Relaxed structures: CoNi3

Biaxial strain was applied to CoNi3 in the (0001) plane. Positive strain is tensile. Indices refer to the conventional cell of the ordered crystal (R-3m). On the cubic axes of the simpler crystal in which Co and Ni aren't told apart, (0001) is of the type {111}. The atoms and the rest of the lattice relaxed, so that the only stress is the imposed one.

CoNi3 (R-3m), spin-polarized, relaxed in r2SCAN+rVV10:
{"group": "R-3m", "cell": {"a": 2.445, "c": 24.184}, "sites": [["Co", "3a", 0, 0, 0], ["Ni", "3b", 0, 0, 0.5], ["Ni", "6c", 0, 0, 0.2502]]}

CoNi3 (R-3m), spin-polarized, relaxed in HSE06 (doubtful: the cells may be in different spin or electronic states, so their differences needn't come from the stated change):
{"group": "R-3m", "cell": {"a": 2.486, "c": 25.096}, "sites": [["Co", "3a", 0, 0, 0], ["Ni", "3b", 0, 0, 0.5], ["Ni", "6c", 0, 0, 0.2486]]}

CoNi3 (R-3m), spin-polarized, relaxed in HISS:
{"group": "R-3m", "cell": {"a": 2.657, "c": 24.378}, "sites": [["Co", "3a", 0, 0, 0], ["Ni", "3b", 0, 0, 0.5], ["Ni", "6c", 0, 0, 0.2508]]}

CoNi3 (R-3m), +0.8% biaxial strain in the (0001) plane, spin-polarized, relaxed in r2SCAN:
{"group": "R-3m", "cell": {"a": 2.473, "c": 24.17}, "sites": [["Co", "3a", 0, 0, 0], ["Ni", "3b", 0, 0, 0.5], ["Ni", "6c", 0, 0, 0.2502]]}

CoNi3 (R-3m), +0.8% biaxial strain in the (0001) plane, spin-polarized, relaxed in PBEsol:
{"group": "R-3m", "cell": {"a": 2.467, "c": 23.939}, "sites": [["Co", "3a", 0, 0, 0], ["Ni", "3b", 0, 0, 0.5], ["Ni", "6c", 0, 0, 0.2506]]}

CoNi3 (R-3m), +0.8% biaxial strain in the (0001) plane, spin-polarized, relaxed in r2SCAN+rVV10:
{"group": "R-3m", "cell": {"a": 2.465, "c": 24.079}, "sites": [["Co", "3a", 0, 0, 0], ["Ni", "3b", 0, 0, 0.5], ["Ni", "6c", 0, 0, 0.2502]]}

CoNi3 (R-3m), +0.8% biaxial strain in the (0001) plane, spin-polarized, relaxed in HSE06:
{"group": "R-3m", "cell": {"a": 2.566, "c": 24.66}, "sites": [["Co", "3a", 0, 0, 0], ["Ni", "3b", 0, 0, 0.5], ["Ni", "6c", 0, 0, 0.2483]]}

CoNi3 (R-3m), +0.8% biaxial strain in the (0001) plane, spin-polarized, relaxed in HISS:
{"group": "R-3m", "cell": {"a": 2.679, "c": 24.25}, "sites": [["Co", "3a", 0, 0, 0], ["Ni", "3b", 0, 0, 0.5], ["Ni", "6c", 0, 0, 0.2509]]}

CoNi3 (R-3m), +1.6% biaxial strain in the (0001) plane, spin-polarized, relaxed in r2SCAN:
{"group": "R-3m", "cell": {"a": 2.492, "c": 24.064}, "sites": [["Co", "3a", 0, 0, 0], ["Ni", "3b", 0, 0, 0.5], ["Ni", "6c", 0, 0, 0.2502]]}

CoNi3 (R-3m), +1.6% biaxial strain in the (0001) plane, spin-polarized, relaxed in PBEsol:
{"group": "R-3m", "cell": {"a": 2.486, "c": 23.835}, "sites": [["Co", "3a", 0, 0, 0], ["Ni", "3b", 0, 0, 0.5], ["Ni", "6c", 0, 0, 0.2506]]}

CoNi3 (R-3m), +1.6% biaxial strain in the (0001) plane, spin-polarized, relaxed in r2SCAN+rVV10:
{"group": "R-3m", "cell": {"a": 2.484, "c": 23.974}, "sites": [["Co", "3a", 0, 0, 0], ["Ni", "3b", 0, 0, 0.5], ["Ni", "6c", 0, 0, 0.2502]]}

CoNi3 (R-3m), +1.6% biaxial strain in the (0001) plane, spin-polarized, relaxed in HSE06:
{"group": "R-3m", "cell": {"a": 2.586, "c": 24.374}, "sites": [["Co", "3a", 0, 0, 0], ["Ni", "3b", 0, 0, 0.5], ["Ni", "6c", 0, 0, 0.2499]]}

CoNi3 (R-3m), +1.6% biaxial strain in the (0001) plane, spin-polarized, relaxed in HISS (doubtful: it relaxed to a cell whose proportions differ from the given one's by over 8%):
{"group": "R-3m", "cell": {"a": 2.7, "c": 24.132}, "sites": [["Co", "3a", 0, 0, 0], ["Ni", "3b", 0, 0, 0.5], ["Ni", "6c", 0, 0, 0.2509]]}

CoNi3 (R-3m), +2.4% biaxial strain in the (0001) plane, spin-polarized, relaxed in r2SCAN:
{"group": "R-3m", "cell": {"a": 2.512, "c": 23.958}, "sites": [["Co", "3a", 0, 0, 0], ["Ni", "3b", 0, 0, 0.5], ["Ni", "6c", 0, 0, 0.2502]]}

CoNi3 (R-3m), +2.4% biaxial strain in the (0001) plane, spin-polarized, relaxed in PBEsol:
{"group": "R-3m", "cell": {"a": 2.506, "c": 23.732}, "sites": [["Co", "3a", 0, 0, 0], ["Ni", "3b", 0, 0, 0.5], ["Ni", "6c", 0, 0, 0.2506]]}

CoNi3 (R-3m), +2.4% biaxial strain in the (0001) plane, spin-polarized, relaxed in r2SCAN+rVV10:
{"group": "R-3m", "cell": {"a": 2.504, "c": 23.869}, "sites": [["Co", "3a", 0, 0, 0], ["Ni", "3b", 0, 0, 0.5], ["Ni", "6c", 0, 0, 0.2502]]}

CoNi3 (R-3m), +2.4% biaxial strain in the (0001) plane, spin-polarized, relaxed in HSE06:
{"group": "R-3m", "cell": {"a": 2.606, "c": 24.253}, "sites": [["Co", "3a", 0, 0, 0], ["Ni", "3b", 0, 0, 0.5], ["Ni", "6c", 0, 0, 0.2499]]}

CoNi3 (R-3m), +2.4% biaxial strain in the (0001) plane, spin-polarized, relaxed in HISS (doubtful: it relaxed to a cell whose proportions differ from the given one's by over 8%):
{"group": "R-3m", "cell": {"a": 2.721, "c": 24.009}, "sites": [["Co", "3a", 0, 0, 0], ["Ni", "3b", 0, 0, 0.5], ["Ni", "6c", 0, 0, 0.2509]]}

CoNi3 (R-3m), +2.4% biaxial strain in the (0001) plane, other dimensions held, spin-polarized, relaxed in r2SCAN:
{"group": "R-3m", "cell": {"a": 2.512, "c": 24.275}, "sites": [["Co", "3a", 0, 0, 0], ["Ni", "3b", 0, 0, 0.5], ["Ni", "6c", 0, 0, 0.2502]]}

CoNi3 (R-3m), +2.4% biaxial strain in the (0001) plane, other dimensions held, spin-polarized, relaxed in PBEsol:
{"group": "R-3m", "cell": {"a": 2.506, "c": 24.043}, "sites": [["Co", "3a", 0, 0, 0], ["Ni", "3b", 0, 0, 0.5], ["Ni", "6c", 0, 0, 0.2506]]}

CoNi3 (R-3m), +2.4% biaxial strain in the (0001) plane, other dimensions held, spin-polarized, relaxed in r2SCAN+rVV10:
{"group": "R-3m", "cell": {"a": 2.504, "c": 24.184}, "sites": [["Co", "3a", 0, 0, 0], ["Ni", "3b", 0, 0, 0.5], ["Ni", "6c", 0, 0, 0.2502]]}

CoNi3 (R-3m), +2.4% biaxial strain in the (0001) plane, other dimensions held, spin-polarized, relaxed in HSE06:
{"group": "R-3m", "cell": {"a": 2.606, "c": 24.308}, "sites": [["Co", "3a", 0, 0, 0], ["Ni", "3b", 0, 0, 0.5], ["Ni", "6c", 0, 0, 0.25]]}

CoNi3 (R-3m), +2.4% biaxial strain in the (0001) plane, other dimensions held, spin-polarized, relaxed in HISS:
{"group": "R-3m", "cell": {"a": 2.721, "c": 24.38}, "sites": [["Co", "3a", 0, 0, 0], ["Ni", "3b", 0, 0, 0.5], ["Ni", "6c", 0, 0, 0.251]]}
